Magnetic moments of YWFe6Co5 (Imm2)

The starting structure is Materials Project mp-1216155.

Method
VASP relaxed the atoms and the lattice in PBE, with PBE PAW potentials (Fe_pv, Co, Y_sv, W_sv), a 520 eV cutoff, Gaussian smearing of 0.1 eV and 6×6×6 k-points along the computed cell's own vectors. The spins are collinear and spin–orbit coupling is left out, so no moment has an orbital part. An atom's moment is the part within a sphere round it, so the atoms' moments needn't add up to the cell's. In a test, such moments on V to Ni lay typically 0.2 to 0.4 μB from measured ordered moments. In a test, a search of spin orders like the one below ended with antiparallel spins for three in four known antiferromagnets, and with parallel ones for seven in eight ferromagnets.

Computing times, on virtual CPUs of a shared server
Method | k-points | Work | Runs | Total CPU time
PBE (VASP) | 6×6×6 | 1 cell of 13 atoms, relaxed | 7 | 16 h
A total includes any relaxation, mostly from another method's geometry, and further runs for band edges, spin states, other properties or references, whose cells and meshes can differ.

The PBE formation energy is against the pure elements, each relaxed by the same method, and has no fitted corrections. In a test on known compounds, such values lay typically 0.05 eV per atom from measured enthalpies, and over 0.18 in one case of ten. It doesn't show whether the crystal is stable against other compounds.

Structure
The crystal is orthorhombic, Imm2 (No. 44), with a = 4.658 Å, b = 8.404 Å, c = 8.454 Å. These and the sites are of the conventional cell, and the computed one has 13 atoms.

Element | Site | Position | Spin moment in PBE (μB)
Fe | 8e | 0.2502, 0.2510, 0.2476 | 1.97
Fe | 2b | 1/2, 0, 0.2237 | 2.03
Fe | 2b | 0, 1/2, 0.2713 | 2.29
Co | 4d | 0, 0.3593, 0.0004 | 1.62
Co | 2a | 0, 0, 0.6491 | 1.04
Co | 4d | 0, 0.2752, 1/2 | 1.30
Y | 2a | 0, 0, 0.9955 | −0.30
W | 2a | 0, 0, 0.3693 | −0.48

Results
Net spin moment of the 13-atom cell: PBE gives 17.90 μB
Formation energy: PBE gives −0.033 eV/atom
Volume: PBE gives 12.73 Å³ per atom

In PBE the state given has antiparallel spins that don't cancel, and no gap or one of under 0.1 eV. Its spins started with sizes of 3 μB on Fe and 2.5 μB on Co. The crystal was first relaxed from a start with parallel spins, and two other patterns of signs were then tried at that geometry. The first state is the one given. The nearest other had antiparallel spins that cancel, and lay 44 meV per atom of Co or Fe above it. An order that wasn't tried may lie lower. The relaxation kept the symmetry of the atoms and their starting spins. Any distortions of under 0.02 Å were then averaged out.